Relaxed structures: ZrPtZnIn

In ZrPtZnIn, a fraction x of the Pt atoms was replaced by Pd. Every composition used one cell of 12 atoms with 3 of these sites, and the atoms and the lattice relaxed.

ZrPtZnIn (Imm2), relaxed in r2SCAN:
{"group": "Imm2", "cell": {"a": 4.651, "b": 4.651, "c": 6.615}, "sites": [["In", "2a", 0, 0, 0.4999], ["Pt", "2b", 0, 0.5, 0.7501], ["Zn", "2b", 0, 0.5, 0.25], ["Zr", "2a", 0, 0, 0]]}

ZrPtZnIn (started in Imm2), relaxed in PBEsol:
{"group": "I-4m2", "cell": {"a": 4.621, "c": 6.569}, "sites": [["In", "2a", 0, 0, 0], ["Pt", "2d", 0, 0.5, 0.75], ["Zn", "2c", 0, 0.5, 0.25], ["Zr", "2b", 0, 0, 0.5]]}

ZrPtZnIn (Imm2), relaxed in HSE06:
{"group": "Imm2", "cell": {"a": 4.652, "b": 4.653, "c": 6.62}, "sites": [["In", "2a", 0, 0, 0.4999], ["Pt", "2b", 0, 0.5, 0.7501], ["Zn", "2b", 0, 0.5, 0.25], ["Zr", "2a", 0, 0, 0]]}

ZrPtZnIn (Imm2), relaxed in HSEsol:
{"group": "Imm2", "cell": {"a": 4.611, "b": 4.611, "c": 6.559}, "sites": [["In", "2a", 0, 0, 0.4999], ["Pt", "2b", 0, 0.5, 0.7501], ["Zn", "2b", 0, 0.5, 0.2499], ["Zr", "2a", 0, 0, 0]]}

Zr3PdPt2Zn3In3 (Imm2), relaxed in PBEsol:
{"group": "Imm2", "cell": {"a": 4.618, "b": 13.863, "c": 6.558}, "sites": [["In", "2a", 0, 0, 0.5031], ["In", "4d", 0, 0.3359, 0.4982], ["Pd", "2b", 0, 0.5, 0.2444], ["Pt", "4d", 0, 0.1666, 0.2526], ["Zn", "2b", 0, 0.5, 0.7577], ["Zn", "4d", 0, 0.1637, 0.7465], ["Zr", "2a", 0, 0, 0.0049], ["Zr", "4d", 0, 0.3301, 0.9977]]}

Zr3PdPt2Zn3In3 (Imm2), relaxed in HSE06:
{"group": "Imm2", "cell": {"a": 4.651, "b": 13.96, "c": 6.616}, "sites": [["In", "2a", 0, 0, 0.5024], ["In", "4d", 0, 0.3355, 0.4985], ["Pd", "2b", 0, 0.5, 0.2448], ["Pt", "4d", 0, 0.1667, 0.2524], ["Zn", "2b", 0, 0.5, 0.7569], ["Zn", "4d", 0, 0.1636, 0.7468], ["Zr", "2a", 0, 0, 0.0051], ["Zr", "4d", 0, 0.3303, 0.9976]]}

Zr3PdPt2Zn3In3 (Imm2), relaxed in HSEsol:
{"group": "Imm2", "cell": {"a": 4.608, "b": 13.832, "c": 6.551}, "sites": [["In", "2a", 0, 0, 0.5026], ["In", "4d", 0, 0.3355, 0.4985], ["Pd", "2b", 0, 0.5, 0.2449], ["Pt", "4d", 0, 0.1668, 0.2523], ["Zn", "2b", 0, 0.5, 0.7566], ["Zn", "4d", 0, 0.1639, 0.747], ["Zr", "2a", 0, 0, 0.0044], ["Zr", "4d", 0, 0.3306, 0.998]]}

Zr3Pd2PtZn3In3 (Imm2), relaxed in PBEsol:
{"group": "Imm2", "cell": {"a": 4.615, "b": 13.854, "c": 6.548}, "sites": [["In", "2a", 0, 0, 0.496], ["In", "4d", 0, 0.3307, 0.5017], ["Pd", "4d", 0, 0.167, 0.247], ["Pt", "2b", 0, 0.5, 0.2555], ["Zn", "2b", 0, 0.5, 0.7419], ["Zn", "4d", 0, 0.1698, 0.7545], ["Zr", "2a", 0, 0, 0.9951], ["Zr", "4d", 0, 0.337, 0.0026]]}

ZrPdZnIn (Imm2), relaxed in r2SCAN:
{"group": "Imm2", "cell": {"a": 4.642, "b": 4.643, "c": 6.592}, "sites": [["In", "2a", 0, 0, 0.5], ["Pd", "2b", 0, 0.5, 0.7501], ["Zn", "2b", 0, 0.5, 0.2499], ["Zr", "2a", 0, 0, 0]]}

ZrPdZnIn (Imm2), relaxed in PBEsol:
{"group": "Imm2", "cell": {"a": 4.609, "b": 4.61, "c": 6.542}, "sites": [["In", "2a", 0, 0, 0.5], ["Pd", "2b", 0, 0.5, 0.75], ["Zn", "2b", 0, 0.5, 0.2499], ["Zr", "2a", 0, 0, 0]]}

ZrPdZnIn (Imm2), relaxed in HSE06:
{"group": "Imm2", "cell": {"a": 4.65, "b": 4.651, "c": 6.594}, "sites": [["In", "2a", 0, 0, 0.5], ["Pd", "2b", 0, 0.5, 0.75], ["Zn", "2b", 0, 0.5, 0.2499], ["Zr", "2a", 0, 0, 0]]}

ZrPdZnIn (Imm2), relaxed in HSEsol:
{"group": "Imm2", "cell": {"a": 4.603, "b": 4.604, "c": 6.531}, "sites": [["In", "2a", 0, 0, 0.5], ["Pd", "2b", 0, 0.5, 0.75], ["Zn", "2b", 0, 0.5, 0.2499], ["Zr", "2a", 0, 0, 0]]}
